Relaxed structures: ScHf2N3

In ScHf2N3, every Hf atom was replaced by Ti or Sn. Each began in the structure of ScHf2N3, and the atoms and the lattice relaxed within its symmetry.

ScHf2N3 (P-3m1), relaxed in PBEsol:
{"group": "P-3m1", "cell": {"a": 3.174, "c": 7.775}, "sites": [["Hf", "2d", "1/3", "2/3", 0.3318], ["N", "1b", 0, 0, 0.5], ["N", "2d", "1/3", "2/3", 0.8315], ["Sc", "1a", 0, 0, 0]]}

ScHf2N3 (P-3m1), relaxed in r2SCAN+SOC:
{"group": "P-3m1", "cell": {"a": 3.191, "c": 7.82}, "sites": [["Hf", "2d", "1/3", "2/3", 0.3321], ["N", "1b", 0, 0, 0.5], ["N", "2d", "1/3", "2/3", 0.8306], ["Sc", "1a", 0, 0, 0]]}

ScHf2N3 (P-3m1), relaxed in HSE06:
{"group": "P-3m1", "cell": {"a": 3.185, "c": 7.823}, "sites": [["Hf", "2d", "1/3", "2/3", 0.3322], ["N", "1b", 0, 0, 0.5], ["N", "2d", "1/3", "2/3", 0.8318], ["Sc", "1a", 0, 0, 0]]}

ScHf2N3 (P-3m1), relaxed in HSE03:
{"group": "P-3m1", "cell": {"a": 3.186, "c": 7.826}, "sites": [["Hf", "2d", "1/3", "2/3", 0.3321], ["N", "1b", 0, 0, 0.5], ["N", "2d", "1/3", "2/3", 0.8318], ["Sc", "1a", 0, 0, 0]]}

ScTi2N3 (P-3m1), relaxed in PBEsol:
{"group": "P-3m1", "cell": {"a": 3.028, "c": 7.413}, "sites": [["N", "1b", 0, 0, 0.5], ["N", "2d", "1/3", "2/3", 0.8218], ["Sc", "1a", 0, 0, 0], ["Ti", "2d", "1/3", "2/3", 0.3406]]}

ScTi2N3 (P-3m1), relaxed in r2SCAN+SOC:
{"group": "P-3m1", "cell": {"a": 3.051, "c": 7.458}, "sites": [["N", "1b", 0, 0, 0.5], ["N", "2d", "1/3", "2/3", 0.8222], ["Sc", "1a", 0, 0, 0], ["Ti", "2d", "1/3", "2/3", 0.3412]]}

ScTi2N3 (P-3m1), relaxed in HSE06:
{"group": "P-3m1", "cell": {"a": 3.037, "c": 7.417}, "sites": [["N", "1b", 0, 0, 0.5], ["N", "2d", "1/3", "2/3", 0.8225], ["Sc", "1a", 0, 0, 0], ["Ti", "2d", "1/3", "2/3", 0.3429]]}

ScTi2N3 (P-3m1), relaxed in HSE03:
{"group": "P-3m1", "cell": {"a": 3.038, "c": 7.425}, "sites": [["N", "1b", 0, 0, 0.5], ["N", "2d", "1/3", "2/3", 0.8222], ["Sc", "1a", 0, 0, 0], ["Ti", "2d", "1/3", "2/3", 0.3424]]}

ScSn2N3 (P-3m1), unstable to distortion according to a learned potential, relaxed in PBEsol:
{"group": "P-3m1", "cell": {"a": 3.307, "c": 8.272}, "sites": [["N", "1b", 0, 0, 0.5], ["N", "2d", "1/3", "2/3", 0.8522], ["Sc", "1a", 0, 0, 0], ["Sn", "2d", "1/3", "2/3", 0.3271]]}

ScSn2N3 (P-3m1), unstable to distortion according to a learned potential, relaxed in r2SCAN+SOC:
{"group": "P-3m1", "cell": {"a": 3.324, "c": 8.296}, "sites": [["N", "1b", 0, 0, 0.5], ["N", "2d", "1/3", "2/3", 0.8507], ["Sc", "1a", 0, 0, 0], ["Sn", "2d", "1/3", "2/3", 0.3276]]}

ScSn2N3 (P-3m1), unstable to distortion according to a learned potential, relaxed in HSE06:
{"group": "P-3m1", "cell": {"a": 3.314, "c": 8.274}, "sites": [["N", "1b", 0, 0, 0.5], ["N", "2d", "1/3", "2/3", 0.8506], ["Sc", "1a", 0, 0, 0], ["Sn", "2d", "1/3", "2/3", 0.328]]}

ScSn2N3 (P-3m1), unstable to distortion according to a learned potential, relaxed in HSE03:
{"group": "P-3m1", "cell": {"a": 3.316, "c": 8.281}, "sites": [["N", "1b", 0, 0, 0.5], ["N", "2d", "1/3", "2/3", 0.8507], ["Sc", "1a", 0, 0, 0], ["Sn", "2d", "1/3", "2/3", 0.3279]]}

ScTi2N3 (P-3m1), held on the lattice of ScHf2N3, relaxed in r2SCAN:
{"group": "P-3m1", "cell": {"a": 3.192, "c": 7.822}, "sites": [["N", "1b", 0, 0, 0.5], ["N", "2d", "1/3", "2/3", 0.8224], ["Sc", "1a", 0, 0, 0], ["Ti", "2d", "1/3", "2/3", 0.343]]}

ScTi2N3 (P-3m1), held on the lattice of ScHf2N3, relaxed in PBEsol:
{"group": "P-3m1", "cell": {"a": 3.174, "c": 7.775}, "sites": [["N", "1b", 0, 0, 0.5], ["N", "2d", "1/3", "2/3", 0.8216], ["Sc", "1a", 0, 0, 0], ["Ti", "2d", "1/3", "2/3", 0.3423]]}

ScTi2N3 (P-3m1), held on the lattice of ScHf2N3, relaxed in r2SCAN+SOC:
{"group": "P-3m1", "cell": {"a": 3.191, "c": 7.82}, "sites": [["N", "1b", 0, 0, 0.5], ["N", "2d", "1/3", "2/3", 0.8224], ["Sc", "1a", 0, 0, 0], ["Ti", "2d", "1/3", "2/3", 0.343]]}

ScTi2N3 (P-3m1), held on the lattice of ScHf2N3, relaxed in HSE06:
{"group": "P-3m1", "cell": {"a": 3.185, "c": 7.823}, "sites": [["N", "1b", 0, 0, 0.5], ["N", "2d", "1/3", "2/3", 0.8227], ["Sc", "1a", 0, 0, 0], ["Ti", "2d", "1/3", "2/3", 0.3455]]}

ScTi2N3 (P-3m1), held on the lattice of ScHf2N3, relaxed in HSE03:
{"group": "P-3m1", "cell": {"a": 3.186, "c": 7.825}, "sites": [["N", "1b", 0, 0, 0.5], ["N", "2d", "1/3", "2/3", 0.8224], ["Sc", "1a", 0, 0, 0], ["Ti", "2d", "1/3", "2/3", 0.3447]]}
